Relaxed structures: SmTlS2

In SmTlS2, one Sm atom in 7 was replaced by La or Bi. All runs used one cell of 28 atoms, in which the atoms and the lattice relaxed.

SmTlS2 (R-3m), spin-polarized, relaxed in r2SCAN:
{"group": "R-3m", "cell": {"a": 4.168, "c": 21.888}, "sites": [["S", "6c", 0, 0, 0.234], ["Sm", "3b", 0, 0, 0.5], ["Tl", "3a", 0, 0, 0]]}

La substituting for Sm in SmTlS2 (R-3m), 1 in 7, spin-polarized, relaxed in PBEsol:
{"group": "R-3", "cell": {"a": 10.865, "c": 21.579}, "sites": [["La", "3a", 0, 0, 0], ["S", "6c", 0, 0, 0.2655], ["S", "18f", 0.0467, 0.8085, 0.4014], ["S", "18f", 0.0494, 0.8052, 0.9308], ["Sm", "18f", 0.0464, 0.8098, 0.6665], ["Tl", "3b", 0, 0, 0.5], ["Tl", "18f", 0.0494, 0.8109, 0.1676]]}

Bi substituting for Sm in SmTlS2 (R-3m), 1 in 7, spin-polarized, relaxed in PBEsol:
{"group": "R-3", "cell": {"a": 10.816, "c": 21.553}, "sites": [["Bi", "3a", 0, 0, 0], ["S", "6c", 0, 0, 0.2657], ["S", "18f", 0.0469, 0.8082, 0.4016], ["S", "18f", 0.0477, 0.8077, 0.9303], ["Sm", "18f", 0.0478, 0.8096, 0.6665], ["Tl", "3b", 0, 0, 0.5], ["Tl", "18f", 0.0481, 0.8101, 0.1669]]}
